Crystal record: C12H16Cl2AuN4O8 (P-1)

This crystal was built from C12H16Cl2CuN4O8 (P-1) by replacing Cu by Au.

Structure relaxed by r2SCAN+D3(BJ) in our DFT code. Relaxed separately: the hybrid HSE06+D3(BJ) (our DFT code).

Computing times, on virtual CPUs of a shared Intel Xeon server
Method | k-points | One run
r2SCAN+D3(BJ) (our DFT code) | 4×4×4 | 3 min on 2 CPUs
r2SCAN (VASP) | 4×4×4 | not given
SCAN+rVV10 (VASP) | 4×4×4 | not given
HSE06+D3(BJ) (our DFT code) | 4×4×4 | 2.6 min on 8 CPUs
One run is the wall time to compute the 43-atom cell from scratch, at fixed geometry with those k-points, plus any analysis of its bands, orbitals and charges, which differs between methods.

The formation energy's elemental references include diamond-cubic C. HSE06+D3(BJ) (our DFT code): In tests on layered crystals, this functional made a layer's own lattice about 1% too small, and put the layers about 3% too close. HSE06+D3(BJ) tends to make a metal's bands too wide and its moments too large, so a GGA is often nearer to measurement. The density of states is a broadened average over interpolated bands, and can be 20% or more from the value at the Fermi level itself.

data_C12H16Cl2AuN4O8
_symmetry_space_group_name_H-M 'P-1'
_symmetry_Int_Tables_number 2
_cell_length_a 7.573
_cell_length_b 7.681
_cell_length_c 8.062
_cell_angle_alpha 108.48
_cell_angle_beta 99.44
_cell_angle_gamma 103.24
loop_
_atom_site_label
_atom_site_fract_x
_atom_site_fract_y
_atom_site_fract_z
H1 0.2557 0.0973 0.327
H2 0.3679 0.0863 0.1683
H3 0.0283 0.8201 0.2974
H4 0.1037 0.498 0.6815
H5 0.6551 0.2437 0.0505
H6 0.447 0.6843 0.2239
H7 0.4582 0.4142 0.3378
H8 0.2293 0.3947 0.365
C1 0.0743 0.2973 0.8149
C2 0.1496 0.4739 0.8044
C3 0.7165 0.3836 0.0464
C4 0.3404 0.5773 0.1069
C5 0.259 0.3969 0.1086
C6 0.3097 0.3432 0.2695
N1 0.1272 0.2622 0.9648
N2 0.2647 0.1337 0.2171
O1 0.6156 0.0128 0.1799
O2 0.9259 0.1722 0.3657
O3 0.2871 0.0458 0.5545
O4 0.6707 0.2567 0.4666
Cl1 0.7318 0.0998 0.3655
Au1 0 0 0

At 0 K, r2SCAN+D3(BJ) finds no imaginary vibration at the zone centre.

Method | Formation energy (eV/atom) | Volume per atom (Å³) | Density of states within 0.4 eV of E_F (states/eV per atom)
r2SCAN+D3(BJ) | −0.123 | 9.73 | 0.07
HSE06+D3(BJ) | −0.085 | 10.01 | 0.07

It has no band gap in r2SCAN+D3(BJ), and the states at the Fermi level are mainly Au d and N p. It has none in HSE06+D3(BJ) either. Local-orbital LDA in the program SIESTA disagrees on the volume per atom, giving 8.96 Å³.